Relaxed structures: ZrI2

The crystal structure of ZrI2 was changed from R3m to octahedral (1T) or R-3. The composition was held, and the atoms and the lattice relaxed within each structure's symmetry.

ZrI2 (R3m), relaxed in r2SCAN+D3(BJ) (VASP):
{"group": "R3m", "cell": {"a": 3.801, "c": 22.24}, "sites": [["I", "3a", 0, 0, 0.2462], ["I", "3a", 0, 0, 0.4207], ["Zr", "3a", 0, 0, 0.0001]]}

ZrI2 (R3m), relaxed in rev-vdW-DF2 (VASP):
{"group": "R3m", "cell": {"a": 3.788, "c": 22.114}, "sites": [["I", "3a", 0, 0, 0.5784], ["I", "3a", 0, 0, 0.7547], ["Zr", "3a", 0, 0, 0.9999]]}

ZrI2 (P-3m1), unstable to distortion according to a learned potential, relaxed in r2SCAN+D3(BJ) (VASP):
{"group": "P-3m1", "cell": {"a": 3.772, "c": 7.581}, "sites": [["I", "2d", "1/3", "2/3", 0.2626], ["Zr", "1a", 0, 0, 0]]}

ZrI2 (P-3m1), unstable to distortion according to a learned potential, relaxed in rev-vdW-DF2 (VASP):
{"group": "P-3m1", "cell": {"a": 3.748, "c": 7.574}, "sites": [["I", "2d", "1/3", "2/3", 0.2654], ["Zr", "1a", 0, 0, 0]]}

ZrI2 (R-3), relaxed in r2SCAN+D3(BJ) (VASP):
{"group": "R-3", "cell": {"a": 14.578, "c": 9.993}, "sites": [["I", "18f", 0.0231, 0.5869, 0.1651], ["I", "18f", 0.051, 0.178, 0.8269], ["Zr", "18f", 0.0408, 0.1436, 0.3672]]}

ZrI2 (R-3), relaxed in rev-vdW-DF2 (VASP):
{"group": "R-3", "cell": {"a": 14.495, "c": 9.929}, "sites": [["I", "18f", 0.0215, 0.5868, 0.165], ["I", "18f", 0.0511, 0.1789, 0.8292], ["Zr", "18f", 0.0409, 0.1441, 0.3667]]}
